Relaxed structures: Ta5Mo3

One point defect at a time was put into Ta5Mo3: Mo vacancy (next to 4 Mo and 4 Ta); Ta-on-Mo antisite (next to 4 Mo and 4 Ta). The perfect cell has 32 atoms. Its lattice was held, and the atoms relaxed.

Ta5Mo3 (Pmm2), relaxed in PBEsol:
{"group": "Pmm2", "cell": {"a": 3.195, "b": 6.42, "c": 6.493}, "sites": [["Mo", "1d", 0.5, 0.5, 0.4897], ["Mo", "2g", 0, 0.253, 0.2481], ["Ta", "1c", 0.5, 0, 0.0001], ["Ta", "1c", 0.5, 0, 0.4832], ["Ta", "1d", 0.5, 0.5, 0.0055], ["Ta", "2g", 0, 0.2545, 0.7404]]}

A neutral Mo vacancy (next to 4 Mo and 4 Ta) in Ta5Mo3 (Pmm2), 32-atom cell, relaxed in r2SCAN:
{"group": "Fmm2", "cell": {"a": 12.863, "b": 12.916, "c": 13.098}, "sites": [["Mo", "4a", 0, 0, 0.0034], ["Mo", "8d", 0.249, 0, 0.0058], ["Mo", "16e", 0.1247, 0.1225, 0.6242], ["Mo", "16e", 0.1259, 0.1242, 0.1263], ["Ta", "4a", 0, 0, 0.2413], ["Ta", "4a", 0, 0, 0.7455], ["Ta", "8b", 0.25, 0.25, 0.0088], ["Ta", "8b", 0.25, 0.25, 0.251], ["Ta", "8c", 0, 0.2477, 0.0094], ["Ta", "8c", 0, 0.2493, 0.2499], ["Ta", "8d", 0.2495, 0, 0.2473], ["Ta", "16e", 0.1207, 0.1182, 0.3836], ["Ta", "16e", 0.1266, 0.1242, 0.8782]]}

A neutral Mo vacancy (next to 4 Mo and 4 Ta) in Ta5Mo3 (Pmm2), 32-atom cell, relaxed in PBEsol:
{"group": "Fmm2", "cell": {"a": 12.782, "b": 12.841, "c": 12.986}, "sites": [["Mo", "4a", 0, 0, 0.0031], ["Mo", "8d", 0.2489, 0, 0.0058], ["Mo", "16e", 0.1247, 0.1228, 0.6247], ["Mo", "16e", 0.1257, 0.1243, 0.1264], ["Ta", "4a", 0, 0, 0.2423], ["Ta", "4a", 0, 0, 0.7456], ["Ta", "8b", 0.25, 0.25, 0.0079], ["Ta", "8b", 0.25, 0.25, 0.2508], ["Ta", "8c", 0, 0.248, 0.0088], ["Ta", "8c", 0, 0.2494, 0.2502], ["Ta", "8d", 0.2498, 0, 0.2478], ["Ta", "16e", 0.121, 0.1185, 0.3834], ["Ta", "16e", 0.1265, 0.1244, 0.8781]]}

A neutral Ta-on-Mo antisite (next to 4 Mo and 4 Ta) in Ta5Mo3 (Pmm2), 32-atom cell, relaxed in r2SCAN:
{"group": "Fmm2", "cell": {"a": 12.863, "b": 12.916, "c": 13.098}, "sites": [["Mo", "4a", 0, 0, 0.0055], ["Mo", "8d", 0.2496, 0, 0.5053], ["Mo", "16e", 0.1245, 0.1229, 0.1253], ["Mo", "16e", 0.1263, 0.1247, 0.6271], ["Ta", "4a", 0, 0, 0.2476], ["Ta", "4a", 0, 0, 0.5086], ["Ta", "4a", 0, 0, 0.7464], ["Ta", "8b", 0.25, 0.25, 0.009], ["Ta", "8b", 0.25, 0.25, 0.2485], ["Ta", "8c", 0, 0.2488, 0.5093], ["Ta", "8c", 0, 0.2498, 0.7495], ["Ta", "8d", 0.2498, 0, 0.7462], ["Ta", "16e", 0.1248, 0.1223, 0.8806], ["Ta", "16e", 0.1267, 0.1237, 0.3784]]}

A neutral Ta-on-Mo antisite (next to 4 Mo and 4 Ta) in Ta5Mo3 (Pmm2), 32-atom cell, relaxed in PBEsol:
{"group": "Fmm2", "cell": {"a": 12.782, "b": 12.841, "c": 12.986}, "sites": [["Mo", "4a", 0, 0, 0.0052], ["Mo", "8d", 0.2498, 0, 0.505], ["Mo", "16e", 0.1245, 0.1231, 0.1256], ["Mo", "16e", 0.1262, 0.1247, 0.6272], ["Ta", "4a", 0, 0, 0.2481], ["Ta", "4a", 0, 0, 0.5078], ["Ta", "4a", 0, 0, 0.7474], ["Ta", "8b", 0.25, 0.25, 0.0081], ["Ta", "8b", 0.25, 0.25, 0.2491], ["Ta", "8c", 0, 0.2492, 0.5084], ["Ta", "8c", 0, 0.2499, 0.7499], ["Ta", "8d", 0.2499, 0, 0.747], ["Ta", "16e", 0.1248, 0.1226, 0.8803], ["Ta", "16e", 0.1264, 0.1239, 0.3783]]}
